Relaxed structures: MoSSe

Biaxial strain was applied to MoSSe in the (0001) plane. Positive strain is tensile. The atoms and the rest of the lattice relaxed, so that the only stress is the imposed one.

MoSSe (P-6m2), -0.75% biaxial strain in the (0001) plane, relaxed in PBE+D3(BJ) (GPAW):
{"group": "P-6m2", "cell": {"a": 3.185, "c": 12.421}, "sites": [["Mo", "1a", 0, 0, 0], ["Mo", "1d", "1/3", "2/3", 0.5], ["S", "2g", 0, 0, 0.3749], ["Se", "2h", "1/3", "2/3", 0.1375]]}

MoSSe (P-6m2), -1.5% biaxial strain in the (0001) plane, relaxed in PBE+D3(BJ) (GPAW):
{"group": "P-6m2", "cell": {"a": 3.161, "c": 12.456}, "sites": [["Mo", "1a", 0, 0, 0], ["Mo", "1d", "1/3", "2/3", 0.5], ["S", "2g", 0, 0, 0.3746], ["Se", "2h", "1/3", "2/3", 0.1378]]}

MoSSe (P-6m2), -2.25% biaxial strain in the (0001) plane, relaxed in PBE+D3(BJ) (GPAW):
{"group": "P-6m2", "cell": {"a": 3.137, "c": 12.492}, "sites": [["Mo", "1a", 0, 0, 0], ["Mo", "1d", "1/3", "2/3", 0.5], ["S", "2g", 0, 0, 0.3743], ["Se", "2h", "1/3", "2/3", 0.1382]]}

MoSSe (P-6m2), -2.25% biaxial strain in the (0001) plane, other dimensions held, relaxed in PBE+D3(BJ) (GPAW):
{"group": "P-6m2", "cell": {"a": 3.137, "c": 12.386}, "sites": [["Mo", "1a", 0, 0, 0], ["Mo", "1d", "1/3", "2/3", 0.5], ["S", "2g", 0, 0, 0.3733], ["Se", "2h", "1/3", "2/3", 0.1392]]}
